Relaxed structures: AuSbTe

In AuSbTe, one Te atom in 12 was replaced by P, S or Bi. All runs used one cell of 36 atoms, in which the atoms and the lattice relaxed.

AuSbTe (C2/c), relaxed in r2SCAN:
{"group": "C2/c", "cell": {"a": 12.048, "b": 4.761, "c": 12.572, "beta": 105.87}, "sites": [["Au", "8f", 0.1302, 0.2005, 0.6296], ["Sb", "8f", 0.0299, 0.2142, 0.4099], ["Te", "8f", 0.2016, 0.1151, 0.8539]]}

AuSbTe (C2/c), relaxed in PBEsol:
{"group": "C2/c", "cell": {"a": 11.941, "b": 4.494, "c": 12.369, "beta": 106.29}, "sites": [["Au", "8f", 0.1274, 0.2333, 0.6283], ["Sb", "8f", 0.0286, 0.2233, 0.4042], ["Te", "8f", 0.2006, 0.1591, 0.8554]]}

P substituting for Te in AuSbTe (C2/c), 1 in 12, relaxed in r2SCAN:
36
Lattice="5.9953 -7.1037 -0.0232 5.9927 7.1015 -0.035 -3.3781 -0.0075 12.0419" pbc="T T T"
Sb 5.345 3.399 1.038
Sb 5.369 -6.066 1.081
Sb 5.309 -1.313 1.057
Au 7.096 -3.309 1.504
Au 1.172 -0.946 1.524
Au 7.11 1.387 1.5
Te 3.094 -2.932 1.739
Te 9.113 -0.558 1.726
Te 3.088 1.822 1.692
Te 7.223 -2.924 4.218
Te 1.217 -0.569 4.24
Te 7.216 1.788 4.21
Au 3.178 1.399 4.409
Au 3.173 -3.334 4.45
Au 9.205 -0.965 4.45
Sb 4.972 -1.35 4.886
Sb 4.963 3.371 4.878
Sb 5 -6.113 5.022
Sb 3.641 -3.388 7.105
Sb 3.624 1.328 7.072
Sb 3.635 6.03 7.151
Au 5.411 -1.389 7.545
Au 5.409 3.306 7.534
Te 7.401 0.557 7.733
Te 1.372 -1.827 7.765
Au -0.572 0.885 7.772
Te 1.359 2.891 7.769
P -0.445 0.35 10.161
Te 5.513 2.878 10.237
Te 5.516 -1.782 10.252
Au 7.557 0.964 10.431
Au 1.331 -1.317 10.464
Au 1.452 3.323 10.456
Sb 3.493 6.199 10.85
Sb 3.207 -3.305 10.896
Sb 3.23 1.332 10.889

P substituting for Te in AuSbTe (C2/c), 1 in 12, relaxed in PBEsol:
36
Lattice="5.9374 -6.7452 -0.0851 5.9281 6.7373 -0.0747 -3.447 0.013 11.7412" pbc="T T T"
Sb 5.319 -5.763 1.092
Sb 5.234 -1.223 1.081
Sb 5.29 3.25 1.071
Au 6.984 -3.291 1.377
Au 7.006 1.152 1.381
Au 1.107 -1.079 1.465
Te 3.033 1.521 1.518
Te 3.045 -3.014 1.624
Te 8.997 -0.759 1.559
Te 7.112 -2.991 4.078
Te 7.098 1.482 4.08
Te 1.162 -0.759 4.176
Au 3.122 1.163 4.238
Au 3.143 -3.341 4.325
Au 9.095 -1.071 4.273
Sb 4.865 -1.265 4.599
Sb 4.854 3.214 4.584
Sb 4.897 -5.746 4.756
Sb 3.527 1.24 6.916
Sb 3.554 -3.252 6.99
Sb 3.548 5.722 7.039
Au 5.267 3.294 7.249
Au 5.271 -1.166 7.262
Te 7.259 0.732 7.416
Te 1.294 -1.507 7.482
Te 1.287 2.966 7.511
Au -0.666 1.028 7.569
Te 5.388 -1.461 9.962
P -0.508 0.649 9.995
Te 5.369 2.953 9.95
Au 7.407 1.085 10.103
Au 1.248 -1.066 10.178
Au 1.386 3.347 10.183
Sb 3.379 5.905 10.449
Sb 3.069 -3.121 10.468
Sb 3.091 1.263 10.469

P substituting for Te in AuSbTe (C2/c), 1 in 12, relaxed in HSE06:
36
Lattice="5.9633 -6.9967 0.0102 5.9653 6.9985 0.0019 -3.2912 -0.0057 11.9442" pbc="T T T"
Sb 5.354 -5.997 1.121
Sb 5.294 -1.317 1.089
Sb 5.333 3.33 1.078
Au 7.088 -3.32 1.539
Au 1.178 -0.997 1.532
Au 7.103 1.315 1.533
Te 3.107 -2.97 1.743
Te 9.095 -0.619 1.749
Te 3.106 1.711 1.668
Te 7.193 -2.959 4.242
Te 1.214 -0.638 4.242
Te 7.185 1.688 4.237
Au 3.177 -3.356 4.447
Au 3.172 1.319 4.383
Au 9.162 -1.009 4.464
Sb 4.965 -1.36 4.875
Sb 4.956 3.303 4.851
Sb 4.978 -6.038 5.003
Sb 3.658 1.344 7.049
Sb 3.676 -3.313 7.108
Sb 3.676 5.976 7.138
Au 5.448 -1.308 7.533
Au 5.446 3.328 7.513
Te 1.428 -1.71 7.705
Te 7.426 0.626 7.717
Au -0.517 0.941 7.718
Te 1.42 2.927 7.714
P -0.393 0.435 10.126
Te 5.534 -1.684 10.232
Te 5.526 2.92 10.211
Au 1.376 -1.245 10.399
Au 7.559 1.018 10.408
Au 1.499 3.338 10.394
Sb 3.246 -3.227 10.832
Sb 3.273 1.342 10.824
Sb 3.531 6.139 10.796

S substituting for Te in AuSbTe (C2/c), 1 in 12, relaxed in r2SCAN:
36
Lattice="5.9872 -7.1707 -0.0262 5.9724 7.157 -0.0005 -3.342 0.031 12.0327" pbc="T T T"
Sb 5.378 -6.105 1.061
Sb 5.305 -1.326 1.068
Sb 5.337 3.432 1.06
Au 7.089 -3.312 1.519
Au 1.174 -0.91 1.523
Au 7.104 1.427 1.543
Te 3.075 -2.924 1.742
Te 3.064 1.875 1.698
Te 9.094 -0.528 1.75
Te 7.2 -2.937 4.231
Te 7.21 1.839 4.247
Te 1.22 -0.551 4.257
Au 3.178 -3.319 4.447
Au 3.162 1.442 4.418
Au 9.168 -0.975 4.45
Sb 4.967 -1.335 4.899
Sb 4.95 3.413 4.898
Sb 4.972 -6.184 5.051
Sb 3.666 -3.372 7.094
Sb 3.622 1.362 7.08
Sb 3.597 6.066 7.142
Au 5.431 -1.369 7.554
Au 5.407 3.344 7.551
Te 1.391 -1.83 7.743
Te 7.407 0.588 7.747
Au -0.546 0.808 7.734
Te 1.33 2.871 7.792
S -0.435 0.355 10.223
Te 5.559 -1.774 10.256
Te 5.531 2.925 10.253
Au 7.589 1 10.442
Au 1.434 -1.379 10.458
Au 1.479 3.371 10.464
Sb 3.264 -3.315 10.902
Sb 3.253 1.383 10.931
Sb 3.49 6.255 10.877

S substituting for Te in AuSbTe (C2/c), 1 in 12, relaxed in PBEsol:
36
Lattice="5.947 -6.741 -0.0513 5.9342 6.7298 -0.0118 -3.3572 0.0407 11.8258" pbc="T T T"
Sb 5.335 -5.723 1.081
Sb 5.241 -1.188 1.104
Sb 5.3 3.281 1.11
Au 7 -3.24 1.455
Au 1.137 -1.019 1.475
Au 7.03 1.196 1.482
Te 3.058 1.579 1.631
Te 3.077 -2.963 1.697
Te 9.044 -0.709 1.667
Te 7.121 -2.949 4.152
Te 1.187 -0.72 4.187
Te 7.133 1.525 4.17
Au 3.161 1.214 4.327
Au 3.196 -3.293 4.389
Au 9.126 -1.047 4.356
Sb 4.923 -1.214 4.727
Sb 4.916 3.253 4.727
Sb 4.937 -5.745 4.859
Sb 3.618 -3.231 7.047
Sb 3.565 1.244 6.994
Sb 3.558 5.684 7.072
Au 5.347 -1.157 7.381
Au 5.334 3.28 7.38
Te 1.385 -1.524 7.565
Te 7.348 0.744 7.565
Au -0.612 0.963 7.586
Te 1.334 2.938 7.641
S -0.494 0.54 10.045
Te 5.471 -1.455 10.069
Te 5.452 2.951 10.07
Au 7.526 1.084 10.245
Au 1.386 -1.121 10.27
Au 1.476 3.345 10.305
Sb 3.181 -3.115 10.631
Sb 3.435 5.844 10.606
Sb 3.201 1.279 10.661

S substituting for Te in AuSbTe (C2/c), 1 in 12, relaxed in HSE06:
36
Lattice="5.9568 -7.0625 0.0064 5.954 7.0588 0.0394 -3.2556 0.0343 11.9757" pbc="T T T"
Sb 5.367 -6.034 1.09
Sb 5.298 -1.326 1.103
Sb 5.332 3.367 1.094
Au 1.194 -0.953 1.533
Au 7.091 -3.313 1.563
Au 7.109 1.368 1.581
Te 3.092 1.779 1.708
Te 3.1 -2.948 1.759
Te 9.089 -0.572 1.789
Te 7.179 -2.946 4.266
Te 1.222 -0.602 4.256
Te 7.185 1.753 4.28
Au 3.161 1.376 4.421
Au 3.182 -3.336 4.458
Au 9.138 -0.999 4.481
Sb 4.963 -1.34 4.916
Sb 4.955 3.347 4.91
Sb 4.964 -6.105 5.044
Sb 3.701 -3.31 7.11
Sb 3.664 1.377 7.084
Sb 3.645 6.018 7.141
Au 5.468 -1.3 7.57
Au 5.456 3.356 7.564
Te 1.456 -1.742 7.727
Au -0.486 0.874 7.705
Te 7.441 0.648 7.763
Te 1.405 2.916 7.769
S -0.404 0.406 10.182
Te 5.568 -1.676 10.266
Te 5.551 2.961 10.261
Au 1.46 -1.297 10.435
Au 1.526 3.388 10.438
Au 7.595 1.05 10.453
Sb 3.299 -3.228 10.89
Sb 3.3 1.4 10.911
Sb 3.527 6.194 10.868

Bi substituting for Te in AuSbTe (C2/c), 1 in 12, relaxed in r2SCAN:
36
Lattice="6.0446 -7.0724 -0.0037 6.0499 7.0782 -0.0962 -3.4487 -0.0851 12.0664" pbc="T T T"
Sb 5.359 -6.114 1.121
Sb 5.363 -1.362 1.072
Sb 5.393 3.351 1.053
Au 7.165 -3.353 1.515
Au 7.163 1.345 1.473
Au 1.099 -1.048 1.556
Te 3.114 1.735 1.642
Te 3.117 -2.974 1.74
Te 9.133 -0.621 1.673
Te 7.279 -2.962 4.228
Te 1.207 -0.612 4.249
Te 7.253 1.743 4.185
Au 9.265 -0.992 4.4
Au 3.197 1.33 4.394
Au 3.191 -3.38 4.461
Sb 4.995 -6.075 4.824
Sb 4.998 -1.408 4.904
Sb 4.98 3.317 4.852
Sb 3.63 -3.408 7.128
Sb 3.655 1.315 7.059
Sb 3.715 6.117 7.072
Au -0.597 1.079 7.52
Au 5.443 3.287 7.514
Au 5.44 -1.44 7.564
Te 7.422 0.524 7.723
Te 1.421 2.939 7.75
Te 1.347 -1.808 7.805
Te 5.529 2.854 10.221
Te 5.516 -1.869 10.285
Bi -0.477 0.588 10.332
Au 7.497 0.9 10.436
Au 1.493 -1.457 10.494
Au 1.532 3.302 10.464
Sb 3.283 -3.496 10.929
Sb 3.269 1.249 10.878
Sb 3.236 5.977 10.881

Bi substituting for Te in AuSbTe (C2/c), 1 in 12, relaxed in PBEsol:
36
Lattice="6.008 -6.6923 -0.0918 6.0082 6.6924 -0.1083 -3.5282 -0.016 11.825" pbc="T T T"
Sb 5.31 -5.733 1.09
Sb 5.342 -1.276 1.084
Sb 5.324 3.207 1.088
Au 7.097 -3.326 1.408
Au 7.074 1.155 1.381
Au 1.073 -1.094 1.489
Te 9.041 -0.768 1.517
Te 3.073 -2.997 1.603
Te 3.072 1.447 1.618
Te 7.212 -2.989 4.109
Te 7.168 1.477 4.087
Au 9.185 -1.065 4.239
Te 1.165 -0.767 4.186
Au 3.144 -3.305 4.321
Au 3.155 1.127 4.356
Sb 4.917 -5.691 4.539
Sb 4.927 -1.28 4.638
Sb 4.903 3.195 4.626
Sb 3.542 -3.215 6.985
Sb 3.581 1.239 7.017
Sb 3.585 5.769 7.009
Au 5.308 -1.183 7.309
Au -0.678 1.144 7.301
Au 5.312 3.316 7.294
Te 7.282 0.731 7.427
Te 1.324 2.995 7.526
Te 1.247 -1.424 7.584
Te 5.4 -1.509 10.031
Te 5.414 2.955 10.003
Bi -0.507 0.832 10.092
Au 7.369 1.041 10.138
Au 1.45 3.326 10.236
Au 1.471 -1.218 10.255
Sb 3.166 1.218 10.538
Sb 3.216 -3.323 10.565
Sb 3.122 5.702 10.556

Bi substituting for Te in AuSbTe (C2/c), 1 in 12, relaxed in HSE06:
36
Lattice="6.0076 -7.0028 0.0305 6.0163 7.0118 -0.0573 -3.3563 -0.0816 11.9857" pbc="T T T"
Sb 5.344 -6.079 1.145
Sb 5.34 -1.373 1.099
Sb 5.375 3.298 1.091
Au 7.142 -3.356 1.55
Au 7.15 1.285 1.516
Au 1.126 -1.077 1.553
Te 3.113 1.675 1.642
Te 3.121 -3.003 1.737
Te 9.115 -0.671 1.715
Te 1.203 -0.657 4.243
Te 7.219 1.674 4.218
Te 7.235 -2.985 4.255
Au 3.174 -3.386 4.448
Au 9.212 -1.03 4.437
Au 3.182 1.27 4.393
Sb 4.972 -6.039 4.827
Sb 4.968 3.261 4.849
Sb 4.981 -1.411 4.894
Sb 3.656 -3.338 7.115
Sb 3.692 1.33 7.061
Sb 3.751 6.088 7.077
Au -0.517 1.102 7.484
Au 5.476 3.311 7.513
Au 5.477 -1.376 7.555
Te 7.446 0.578 7.723
Te 1.475 2.957 7.721
Te 1.401 -1.721 7.758
Te 5.544 2.889 10.214
Te 5.537 -1.79 10.267
Bi -0.415 0.642 10.32
Au 1.534 -1.413 10.443
Au 7.5 0.939 10.423
Au 1.578 3.333 10.421
Sb 3.307 1.27 10.841
Sb 3.277 5.939 10.834
Sb 3.328 -3.442 10.876
